Relaxed structures: Ba2ZrRuO6

One point defect at a time was put into Ba2ZrRuO6: O vacancy; Ba vacancy. The perfect cell has 30 atoms. Its lattice was held, and the atoms relaxed.

A neutral Ba vacancy in Ba2ZrRuO6 (Fm-3m), 30-atom cell, spin-polarized, relaxed in r2SCAN:
{"group": "I-4m2", "cell": {"a": 5.795, "c": 24.586}, "sites": [["Ba", "2a", 0, 0, 0], ["Ba", "4e", 0, 0, 0.1659], ["Ba", "4e", 0, 0, 0.3375], ["O", "4f", 0, 0.5, 0.1693], ["O", "4f", 0, 0.5, 0.5037], ["O", "4f", 0, 0.5, 0.6649], ["O", "8h", 0.2432, 0.2568, 0.25], ["O", "16j", 0.2368, 0.2519, 0.9148], ["Ru", "2c", 0, 0.5, 0.25], ["Ru", "4f", 0, 0.5, 0.5825], ["Zr", "2d", 0, 0.5, 0.75], ["Zr", "4f", 0, 0.5, 0.0786]]}

A neutral Ba vacancy in Ba2ZrRuO6 (Fm-3m), 30-atom cell, spin-polarized, relaxed in PBEsol:
{"group": "I-4m2", "cell": {"a": 5.754, "c": 24.411}, "sites": [["Ba", "2c", 0, 0.5, 0.25], ["Ba", "4f", 0, 0.5, 0.0842], ["Ba", "4f", 0, 0.5, 0.5876], ["O", "4e", 0, 0, 0.0852], ["O", "4e", 0, 0, 0.2462], ["O", "4e", 0, 0, 0.4191], ["O", "8g", 0.2431, 0.2431, 0.5], ["O", "16j", 0.237, 0.2481, 0.1647], ["Ru", "2b", 0, 0, 0.5], ["Ru", "4e", 0, 0, 0.1673], ["Zr", "2a", 0, 0, 0], ["Zr", "4e", 0, 0, 0.329]]}
